Crystal record: Ta3NbGa2 (Amm2)

This crystal was built from Nb2Sn (I4/mmm) by replacing Sn by Ga, then replacing 75% of the Nb by Ta in an ordered pattern.

How was it computed?
VASP relaxed the cell in r2SCAN, with PBE PAW potentials (Ga_d, Nb_sv, Ta_pv), a 450 eV cutoff, Gaussian smearing of 0.1 eV. A copy was also relaxed with the machine-learned potential PET-OMAD-S.

Computing times, on virtual CPUs of a shared AMD EPYC server
Method | k-points | One run
r2SCAN (VASP) | 9×8×9 | not given
PET-OMAD-S | n/a | under 1 s on 1 CPU
PBEsol+DMFT (w2dynamics) | 8×8×8 | 15 min on 8 CPUs
One run is the wall time to compute the 6-atom cell from scratch, at fixed geometry with those k-points, plus any analysis of its bands, orbitals and charges, which differs between methods. DMFT's k-points and times are for primitive cells, which can have fewer atoms, and one run covers its bands and all the iterations of its loop.

The density of states is a broadened average over interpolated bands, and can be 20% or more from the value at the Fermi level itself.

Where are the atoms?
data_Ta3NbGa2
_symmetry_space_group_name_H-M 'Amm2'
_symmetry_Int_Tables_number 38
_cell_length_a 4.835
_cell_length_b 4.832
_cell_length_c 8.751
_cell_angle_alpha 90
_cell_angle_beta 90
_cell_angle_gamma 90
loop_
_atom_site_label
_atom_site_fract_x
_atom_site_fract_y
_atom_site_fract_z
Nb1 0.5 0 0.1653
Ta1 0 0 0.6648
Ta2 0 0 0.3353
Ta3 0.5 0 0.8346
Ga1 0 0 0.0002
Ga2 0.5 0 0.4999

What does the calculation predict?
Property | Method and value
Formation energy (eV/atom) | r2SCAN gives −0.174, PET-OMAD-S gives −0.125
Volume per atom (Å³) | r2SCAN gives 17.04, PET-OMAD-S gives 16.83
Bulk modulus (GPa) | PET-OMAD-S gives 170
Density of states within 0.4 eV of E_F (states/eV per atom) | r2SCAN gives 0.77

It has no band gap in r2SCAN, and the states at the Fermi level are mainly Ta d and Nb d. Dynamical mean-field theory (PBEsol+DMFT in w2dynamics; U = 3 eV and J = 0.48 eV on Nb d) describes the paramagnet at 600 K. Such results depend on U and J. The paramagnet is a Fermi liquid. It has a mass enhancement of 1.0 and no large unscreened d moment.

What is known of its stability?
At 0 K, PET-OMAD-S finds no imaginary vibration in a supercell of 48 atoms.